Relaxed structures: ZnGeP2

One point defect at a time was put into ZnGeP2: P vacancy; Zn vacancy; Ge-on-Zn antisite. The perfect cell has 32 atoms. Its lattice was held, and the atoms relaxed.

A neutral P vacancy in ZnGeP2 (I-42d), 32-atom cell, spin-polarized, relaxed in PBEsol (GPAW):
{"group": "C2", "cell": {"a": 10.862, "b": 10.862, "c": 12.024, "beta": 116.85}, "sites": [["Ge", "4c", 0.0508, 0.671, 0.3905], ["Ge", "4c", 0.0585, 0.444, 0.8749], ["Ge", "4c", 0.0625, 0.939, 0.8734], ["Ge", "4c", 0.0657, 0.1887, 0.3789], ["P", "2a", 0, 0.3154, 0], ["P", "2a", 0, 0.8165, 0], ["P", "2b", 0, 0.0624, 0.5], ["P", "4c", 0.1178, 0.8124, 0.7451], ["P", "4c", 0.1185, 0.3148, 0.7499], ["P", "4c", 0.124, 0.5696, 0.2527], ["P", "4c", 0.1255, 0.0675, 0.2491], ["P", "4c", 0.2415, 0.8078, 0.5013], ["P", "4c", 0.2498, 0.0649, 0.9995], ["Zn", "4c", 0.1878, 0.6915, 0.1259], ["Zn", "4c", 0.1912, 0.9403, 0.6304], ["Zn", "4c", 0.1915, 0.1943, 0.1255], ["Zn", "4c", 0.2173, 0.4153, 0.6427]]}

A neutral Ge-on-Zn antisite in ZnGeP2 (I-42d), 32-atom cell, relaxed in r2SCAN (VASP):
{"group": "I-4", "cell": {"a": 7.699, "c": 21.45}, "sites": [["Ge", "2b", 0, 0, 0.5], ["Ge", "4e", 0, 0, 0.2488], ["Ge", "4f", 0, 0.5, 0.0015], ["Ge", "8g", 0.2475, 0.2515, 0.3747], ["P", "8g", 0.0004, 0.7451, 0.5622], ["P", "8g", 0.0014, 0.2477, 0.3119], ["P", "8g", 0.002, 0.2505, 0.8134], ["P", "8g", 0.0024, 0.749, 0.0626], ["Zn", "2a", 0, 0, 0], ["Zn", "2c", 0, 0.5, 0.25], ["Zn", "2d", 0, 0.5, 0.75], ["Zn", "8g", 0.2473, 0.252, 0.1253]]}

A neutral Ge-on-Zn antisite in ZnGeP2 (I-42d), 32-atom cell, relaxed in PBEsol (GPAW):
{"group": "I-4", "cell": {"a": 7.681, "c": 21.454}, "sites": [["Ge", "2b", 0, 0, 0.5], ["Ge", "4e", 0, 0, 0.2486], ["Ge", "4f", 0, 0.5, 0.0018], ["Ge", "8g", 0.2477, 0.2518, 0.3746], ["P", "8g", 0, 0.2491, 0.3117], ["P", "8g", 0.0002, 0.2524, 0.8134], ["P", "8g", 0.0005, 0.751, 0.0627], ["P", "8g", 0.0013, 0.255, 0.5628], ["Zn", "2a", 0, 0, 0], ["Zn", "2c", 0, 0.5, 0.25], ["Zn", "2d", 0, 0.5, 0.75], ["Zn", "8g", 0.2471, 0.2524, 0.1255]]}
